Relaxed structures: TmAgGe

Biaxial strain was applied to TmAgGe in the (0001) plane. Positive strain is tensile. Indices refer to the conventional cell of the ordered crystal (P-62m). The atoms and the rest of the lattice relaxed, so that the only stress is the imposed one.

TmAgGe (P-62m), spin-polarized, relaxed in LDA (VASP):
{"group": "P-62m", "cell": {"a": 6.904, "c": 4.184}, "sites": [["Ag", "3f", 0, 0.2456, 0], ["Ge", "1b", 0, 0, 0.5], ["Ge", "2c", "1/3", "2/3", 0], ["Tm", "3g", 0, 0.5776, 0.5]]}

TmAgGe (P-62m), -1.5% biaxial strain in the (0001) plane, spin-polarized, relaxed in LDA (VASP):
{"group": "P-62m", "cell": {"a": 6.8, "c": 4.246}, "sites": [["Ag", "3f", 0, 0.244, 0], ["Ge", "1b", 0, 0, 0.5], ["Ge", "2c", "1/3", "2/3", 0], ["Tm", "3g", 0, 0.5753, 0.5]]}

TmAgGe (P-62m), -3% biaxial strain in the (0001) plane, spin-polarized, relaxed in LDA (VASP):
{"group": "P-62m", "cell": {"a": 6.696, "c": 4.304}, "sites": [["Ag", "3f", 0, 0.2429, 0], ["Ge", "1b", 0, 0, 0.5], ["Ge", "2c", "1/3", "2/3", 0], ["Tm", "3g", 0, 0.5729, 0.5]]}

TmAgGe (P-62m), -4.5% biaxial strain in the (0001) plane, spin-polarized, relaxed in LDA (VASP):
{"group": "P-62m", "cell": {"a": 6.593, "c": 4.37}, "sites": [["Ag", "3f", 0, 0.2419, 0], ["Ge", "1b", 0, 0, 0.5], ["Ge", "2c", "1/3", "2/3", 0], ["Tm", "3g", 0, 0.5702, 0.5]]}

TmAgGe (P-62m), -4.5% biaxial strain in the (0001) plane, other dimensions held, spin-polarized, relaxed in LDA (VASP):
{"group": "P-62m", "cell": {"a": 6.593, "c": 4.184}, "sites": [["Ag", "3f", 0, 0.2436, 0], ["Ge", "1b", 0, 0, 0.5], ["Ge", "2c", "1/3", "2/3", 0], ["Tm", "3g", 0, 0.5734, 0.5]]}
